Computed properties of NiZnGa (Amm2)

The starting structure is a calculated one from the Alexandria database (agm002114649).

How was it computed?
Our DFT code relaxed the cell in r2SCAN, with our DFT code's soft PAW datasets, plane waves to 500 eV, Gaussian smearing of 0.1 eV. A copy was also relaxed with PBEsol (our DFT code), the machine-learned potential PET-OMat-S and the hybrid HSE12s (our DFT code).

Computing times, on virtual CPUs of a shared AMD EPYC server
Method | k-points | One run
r2SCAN (our DFT code) | 9×8×8 | 77 s on 1 CPU
PBEsol (our DFT code) | 9×8×8 | 46 s on 1 CPU
r2SCAN+rVV10 (our DFT code) | 9×8×8 | 42 s on 1 CPU
HSE06 (our DFT code) | 7×7×7 | 68 s on 4 CPUs
HSE12s (our DFT code) | 7×7×7 | 71 s on 4 CPUs
PET-OMat-S | n/a | under 1 s on 1 CPU
PBEsol+DMFT (w2dynamics) | 8×8×8 | not given
One run is the wall time to compute the 6-atom cell from scratch, at fixed geometry with those k-points, plus any analysis of its bands, orbitals and charges, which differs between methods. DMFT's k-points and times are for primitive cells, which can have fewer atoms, and one run covers its bands and all the iterations of its loop.

The properties listed below are for a state with no moment on Ni. HSE12s tends to make a metal's bands too wide and its moments too large, so a GGA is often nearer to measurement. HSE12s is a refit of the screened hybrid HSE06, with more exact exchange of half the range. The density of states is a broadened average over interpolated bands, and can be 20% or more from the value at the Fermi level itself. A review of the runs doubts the density of states from HSE06 (our DFT code) and HSE12s (our DFT code), as the k-mesh, or the interpolation on it, may be too coarse.

Where are the atoms?
The crystal is orthorhombic (Amm2). Its primitive cell in fractional coordinates:
a, b, c = 4.131, 4.889, 4.889 Å; α, β, γ = 63.7°, 90°, 90°
Ni 0 0.7542 0.246
Ni 0 0.246 0.7542
Zn 0 0.7469 0.7469
Zn 0.5 0.5152 0.5152
Ga 0 0.2539 0.2539
Ga 0.5 0.9886 0.9886

What does the calculation predict?
Property | r2SCAN | PBEsol | PET-OMat-S | HSE12s
Formation energy (eV/atom) | −0.281 | −0.284 | −0.271 | n/a
Volume per atom (Å³) | 14.75 | 14.60 | 15.27 | 14.93
Bulk modulus (GPa) | n/a | 118 | 101 | n/a
Density of states at E_F (states/eV per atom) | 0.38 | 0.40 | n/a | 0.30
Shear modulus (GPa) | n/a | 58 | 50 | n/a
Debye temperature from elasticity (K) | n/a | 381 | 356 | n/a
Highest phonon at Γ (cm⁻¹) | 298 | 302 | 281 | n/a

It has no band gap in r2SCAN. It has none in HSE06 or HSE12s either. TM in the program VASP has no result, as its relaxation didn't settle in 14 steps. Dynamical mean-field theory (PBEsol+DMFT in w2dynamics; U = 8.5 eV and J = 0.93 eV on Ni d) describes the paramagnet at 600 K. Such results depend on U and J. The paramagnet is a Fermi liquid. It has a mass enhancement of 1.1 and no large unscreened d moment.

What is known of its stability?
At 0 K, r2SCAN finds no imaginary vibration at the zone centre.